Relaxed structures: SnSi6C

In SnSi6C, every Sn atom was replaced by Ge or Pb. Each began in the structure of SnSi6C, and the atoms and the lattice relaxed within its symmetry.

GeSi6C (Cm), relaxed in PBEsol (VASP):
{"group": "Cm", "cell": {"a": 12.171, "b": 3.649, "c": 6.376, "beta": 100.06}, "sites": [["C", "2a", 0.4367, 0.5, 0.3142], ["Ge", "2a", 0.4384, 0, 0.8125], ["Si", "2a", 0.0962, 0, 0.3684], ["Si", "2a", 0.1374, 0.5, 0.8764], ["Si", "2a", 0.1842, 0.5, 0.5442], ["Si", "2a", 0.1915, 0, 0.0852], ["Si", "2a", 0.3792, 0.5, 0.579], ["Si", "2a", 0.3863, 0, 0.1701]]}

GeSi6C (P1), held on the lattice of SnSi6C, relaxed in PBEsol (VASP):
8
Lattice="-0.0005 -3.6517 0.002 6.124 1.8266 0.0051 -1.1077 -0.0037 6.5463" pbc="T T T"
Si 2.239 0.001 0.548
Si 4.537 0 1.123
C 5.003 -1.826 2.085
Si 0.787 -0.001 2.405
Si 1.644 -1.827 3.583
Si 4.008 -1.828 3.787
Ge 4.468 -0.002 5.322
Si 0.715 -1.829 5.728
